Relaxed structures: In2Ga2SSe3

A uniaxial stress strained In2Ga2SSe3 along [11-20]. Positive strain is tensile. The atoms and the rest of the lattice relaxed, so that the only stress is the imposed one.

In2Ga2SSe3 (P3m1), -1% uniaxial strain along [11-20], relaxed in PBE+D3(BJ):
{"group": "Cm", "cell": {"a": 6.681, "b": 3.809, "c": 16.327, "beta": 90.02}, "sites": [["Ga", "2a", 0.334, 0, 0.8388], ["Ga", "2a", 0.4997, 0.5, 0.3319], ["In", "2a", 0.0001, 0, 0.1715], ["In", "2a", 0.3331, 0, 0.678], ["S", "2a", 0.0014, 0, 0.8987], ["Se", "2a", 0.0016, 0, 0.5924], ["Se", "2a", 0.3315, 0, 0.086], ["Se", "2a", 0.332, 0, 0.4026]]}

In2Ga2SSe3 (P3m1), -2% uniaxial strain along [11-20], relaxed in PBE+D3(BJ):
{"group": "Cm", "cell": {"a": 6.698, "b": 3.77, "c": 16.359, "beta": 90.01}, "sites": [["Ga", "2a", 0.3356, 0, 0.8386], ["Ga", "2a", 0.4988, 0.5, 0.3318], ["In", "2a", 0.333, 0, 0.6782], ["In", "2a", 0.4997, 0.5, 0.1717], ["S", "2a", 0.0036, 0, 0.8988], ["Se", "2a", 0.0035, 0, 0.5923], ["Se", "2a", 0.3293, 0, 0.0859], ["Se", "2a", 0.3298, 0, 0.4027]]}

In2Ga2SSe3 (P3m1), -3% uniaxial strain along [11-20], relaxed in PBE+D3(BJ):
{"group": "Cm", "cell": {"a": 6.715, "b": 3.732, "c": 16.389, "beta": 90.01}, "sites": [["Ga", "2a", 0.3386, 0, 0.8384], ["Ga", "2a", 0.4961, 0.5, 0.3316], ["In", "2a", 0.335, 0, 0.6784], ["In", "2a", 0.4976, 0.5, 0.1719], ["S", "2a", 0.0073, 0, 0.8989], ["Se", "2a", 0.0073, 0, 0.5922], ["Se", "2a", 0.3254, 0, 0.0858], ["Se", "2a", 0.326, 0, 0.4028]]}

In2Ga2SSe3 (P3m1), -3% uniaxial strain along [11-20], other dimensions held, relaxed in PBE+D3(BJ):
{"group": "Cm", "cell": {"a": 6.664, "b": 3.732, "c": 16.293, "beta": 90.0}, "sites": [["Ga", "2a", 0.3374, 0, 0.8389], ["Ga", "2a", 0.4972, 0.5, 0.332], ["In", "2a", 0.3341, 0, 0.6782], ["In", "2a", 0.4985, 0.5, 0.1716], ["S", "2a", 0.0058, 0, 0.9], ["Se", "2a", 0.0054, 0, 0.591], ["Se", "2a", 0.3273, 0, 0.0846], ["Se", "2a", 0.3276, 0, 0.4038]]}
